Crystal record: ZrNbZn6 (Amm2)

This crystal was built from ZrNbZn6 (P4/mmm) by rearranging the Zr and Nb atoms into a pattern of space group Amm2.

Method
We optimised the atoms and lattice with plane-wave r2SCAN in our DFT code, keeping the symmetry. We then ran the hybrid HSE06 (our DFT code) on the result. For comparison we relaxed it with PBEsol (our DFT code).

Computing times, on virtual CPUs of a shared AMD EPYC server
Method | k-points | One run
r2SCAN (our DFT code) | 5×4×5 | 3.1 min on 2 CPUs
r2SCAN (VASP) | 5×4×5 | not given
PBEsol (our DFT code) | 5×4×5 | 3.5 min on 1 CPU
r2SCAN (our DFT code, second run) | 5×4×5 | 2 min on 4 CPUs
HSE06 (our DFT code) | 5×4×5 | 2.5 min on 12 CPUs
HISS (our DFT code) | 5×4×5 | 2.7 min on 12 CPUs
One run is the wall time to compute the 24-atom cell from scratch, at fixed geometry with those k-points, plus any analysis of its bands, orbitals and charges, which differs between methods.

HSE06 tends to make a metal's bands too wide and its moments too large, so a GGA is often nearer to measurement. The density of states is a broadened average over interpolated bands, and can be 20% or more from the value at the Fermi level itself. The k-mesh alone can make changes of about 3% in the density of states, so its trend here is hardly resolved.

Properties
Method | Formation energy (eV/atom) | Volume per atom (Å³) | Density of states within 0.4 eV of E_F (states/eV per atom)
r2SCAN | −0.235 | 15.60 | 0.48
HSE06 | n/a | n/a | 0.40
PBEsol | −0.217 | 15.28 | 0.51

It has no band gap in r2SCAN, and the states at the Fermi level are mainly Zr d and Nb d. It has none in HSE06 or HISS either.

Stability
At 0 K, the machine-learned potential MACE-MPA-0 finds no imaginary vibration in a supercell of 48 atoms.

Structure
data_ZrNbZn6
_symmetry_space_group_name_H-M 'Amm2'
_symmetry_Int_Tables_number 38
_cell_length_a 7.872
_cell_length_b 5.636
_cell_length_c 16.878
_cell_angle_alpha 90
_cell_angle_beta 90
_cell_angle_gamma 90
loop_
_atom_site_label
_atom_site_fract_x
_atom_site_fract_y
_atom_site_fract_z
Zn1 0 0 0.503
Zn2 0 0 0.8309
Zn3 0 0 0.1661
Zn4 0.5 0 0.4996
Zn5 0.5 0 0.8311
Zn6 0.5 0 0.1694
Zn7 0.2555 0.2465 0.4155
Zn8 0.2546 0.2536 0.2487
Zn9 0.2484 0.2569 0.0858
Zr1 0 0 0.998
Zr2 0 0 0.3326
Nb1 0 0 0.6693
Zr3 0.5 0 0.0029
Nb2 0.5 0 0.3322
Nb3 0.5 0 0.6649